Relaxed structures: ScNi2P2

In ScNi2P2, every Sc atom was replaced by Mg, Ti or Zr. Each began in the structure of ScNi2P2, and the atoms and the lattice relaxed within its symmetry.

ScNi2P2 (I4/mmm), relaxed in optPBE-vdW (VASP):
{"group": "I4/mmm", "cell": {"a": 3.78, "c": 9.356}, "sites": [["Ni", "4d", 0, 0.5, 0.25], ["P", "4e", 0, 0, 0.3814], ["Sc", "2a", 0, 0, 0]]}

ScNi2P2 (I4/mmm), relaxed in LDA (SIESTA):
{"group": "I4/mmm", "cell": {"a": 3.688, "c": 9.174}, "sites": [["Ni", "4d", 0, 0.5, 0.25], ["P", "4e", 0, 0, 0.3813], ["Sc", "2a", 0, 0, 0]]}

MgNi2P2 (I4/mmm), relaxed in optPBE-vdW (VASP):
{"group": "I4/mmm", "cell": {"a": 3.885, "c": 9.048}, "sites": [["Mg", "2a", 0, 0, 0], ["Ni", "4d", 0, 0.5, 0.25], ["P", "4e", 0, 0, 0.379]]}

MgNi2P2 (I4/mmm), relaxed in LDA (SIESTA):
{"group": "I4/mmm", "cell": {"a": 3.797, "c": 8.88}, "sites": [["Mg", "2a", 0, 0, 0], ["Ni", "4d", 0, 0.5, 0.25], ["P", "4e", 0, 0, 0.3784]]}

TiNi2P2 (I4/mmm), relaxed in PBEsol (our DFT code):
{"group": "I4/mmm", "cell": {"a": 3.564, "c": 9.431}, "sites": [["Ni", "4d", 0, 0.5, 0.25], ["P", "4e", 0, 0, 0.3859], ["Ti", "2a", 0, 0, 0]]}

TiNi2P2 (I4/mmm), relaxed in optPBE-vdW (VASP):
{"group": "I4/mmm", "cell": {"a": 3.635, "c": 9.547}, "sites": [["Ni", "4d", 0, 0.5, 0.25], ["P", "4e", 0, 0, 0.386], ["Ti", "2a", 0, 0, 0]]}

TiNi2P2 (I4/mmm), relaxed in LDA (SIESTA):
{"group": "I4/mmm", "cell": {"a": 3.543, "c": 9.392}, "sites": [["Ni", "4d", 0, 0.5, 0.25], ["P", "4e", 0, 0, 0.386], ["Ti", "2a", 0, 0, 0]]}

ZrNi2P2 (I4/mmm), relaxed in optPBE-vdW (VASP):
{"group": "I4/mmm", "cell": {"a": 3.72, "c": 9.67}, "sites": [["Ni", "4d", 0, 0.5, 0.25], ["P", "4e", 0, 0, 0.3819], ["Zr", "2a", 0, 0, 0]]}

ZrNi2P2 (I4/mmm), relaxed in LDA (SIESTA):
{"group": "I4/mmm", "cell": {"a": 3.649, "c": 9.388}, "sites": [["Ni", "4d", 0, 0.5, 0.25], ["P", "4e", 0, 0, 0.3818], ["Zr", "2a", 0, 0, 0]]}

TiNi2P2 (I4/mmm), held on the lattice of ScNi2P2, relaxed in r2SCAN (our DFT code):
{"group": "I4/mmm", "cell": {"a": 3.736, "c": 9.243}, "sites": [["Ni", "4d", 0, 0.5, 0.25], ["P", "4e", 0, 0, 0.3818], ["Ti", "2a", 0, 0, 0]]}

TiNi2P2 (I4/mmm), held on the lattice of ScNi2P2, relaxed in PBEsol (our DFT code):
{"group": "I4/mmm", "cell": {"a": 3.71, "c": 9.234}, "sites": [["Ni", "4d", 0, 0.5, 0.25], ["P", "4e", 0, 0, 0.3821], ["Ti", "2a", 0, 0, 0]]}

TiNi2P2 (I4/mmm), held on the lattice of ScNi2P2, relaxed in optPBE-vdW (VASP):
{"group": "I4/mmm", "cell": {"a": 3.78, "c": 9.356}, "sites": [["Ni", "4d", 0, 0.5, 0.25], ["P", "4e", 0, 0, 0.3823], ["Ti", "2a", 0, 0, 0]]}

TiNi2P2 (I4/mmm), held on the lattice of ScNi2P2, relaxed in LDA (SIESTA):
{"group": "I4/mmm", "cell": {"a": 3.688, "c": 9.174}, "sites": [["Ni", "4d", 0, 0.5, 0.25], ["P", "4e", 0, 0, 0.3821], ["Ti", "2a", 0, 0, 0]]}
